Relaxed structures: W3Cu2Al4

In W3Cu2Al4, a fraction x of the W atoms was replaced by Nb. Every composition used one cell of 9 atoms with 3 of these sites, and the atoms and the lattice relaxed.

W3Cu2Al4 (C2/m), relaxed in SG4 (VASP):
{"group": "C2/m", "cell": {"a": 9.164, "b": 4.29, "c": 7.89, "beta": 124.59}, "sites": [["Al", "4i", 0.0708, 0, 0.3961], ["Al", "4i", 0.2109, 0.5, 0.0557], ["Cu", "4i", 0.1094, 0.5, 0.2796], ["W", "2a", 0, 0, 0], ["W", "4i", 0.1638, 0.5, 0.6707]]}

NbW2Cu2Al4 (C2/m), relaxed in PBEsol (GPAW):
{"group": "C2/m", "cell": {"a": 9.262, "b": 4.286, "c": 7.868, "beta": 123.24}, "sites": [["Al", "4i", 0.0812, 0, 0.4072], ["Al", "4i", 0.2206, 0.5, 0.0652], ["Cu", "4i", 0.1116, 0.5, 0.2805], ["Nb", "2a", 0, 0, 0], ["W", "4i", 0.1572, 0.5, 0.6717]]}

NbW2Cu2Al4 (C2/m), relaxed in SG4 (VASP):
{"group": "C2/m", "cell": {"a": 9.257, "b": 4.283, "c": 7.863, "beta": 123.22}, "sites": [["Al", "4i", 0.081, 0, 0.4071], ["Al", "4i", 0.2208, 0.5, 0.0652], ["Cu", "4i", 0.1119, 0.5, 0.2808], ["Nb", "2a", 0, 0, 0], ["W", "4i", 0.1574, 0.5, 0.6717]]}

Nb2WCu2Al4 (Cm), relaxed in PBEsol (GPAW):
{"group": "Cm", "cell": {"a": 9.367, "b": 4.229, "c": 7.901, "beta": 121.41}, "sites": [["Al", "2a", 0.0913, 0, 0.4175], ["Al", "2a", 0.1906, 0.5, 0.0373], ["Al", "2a", 0.263, 0, 0.918], ["Al", "2a", 0.4322, 0.5, 0.6069], ["Cu", "2a", 0.1362, 0.5, 0.2997], ["Cu", "2a", 0.3949, 0, 0.7244], ["Nb", "2a", 0.348, 0, 0.3174], ["Nb", "2a", 0.4803, 0.5, 0.0127], ["W", "2a", 0.1635, 0.5, 0.6661]]}

Nb2WCu2Al4 (Cm), relaxed in SG4 (VASP):
{"group": "Cm", "cell": {"a": 9.365, "b": 4.225, "c": 7.899, "beta": 121.4}, "sites": [["Al", "2a", 0.0914, 0, 0.4177], ["Al", "2a", 0.1904, 0.5, 0.037], ["Al", "2a", 0.2626, 0, 0.9178], ["Al", "2a", 0.4324, 0.5, 0.6071], ["Cu", "2a", 0.1363, 0.5, 0.2999], ["Cu", "2a", 0.3947, 0, 0.7242], ["Nb", "2a", 0.348, 0, 0.3173], ["Nb", "2a", 0.4803, 0.5, 0.013], ["W", "2a", 0.1637, 0.5, 0.6662]]}

Nb3Cu2Al4 (C2/m), unstable to distortion according to a learned potential, relaxed in SG4 (VASP):
{"group": "C2/m", "cell": {"a": 9.384, "b": 4.227, "c": 7.901, "beta": 119.37}, "sites": [["Al", "4i", 0.073, 0, 0.3978], ["Al", "4i", 0.2132, 0.5, 0.0571], ["Cu", "4i", 0.1191, 0.5, 0.2869], ["Nb", "2a", 0, 0, 0], ["Nb", "4i", 0.1594, 0.5, 0.6713]]}
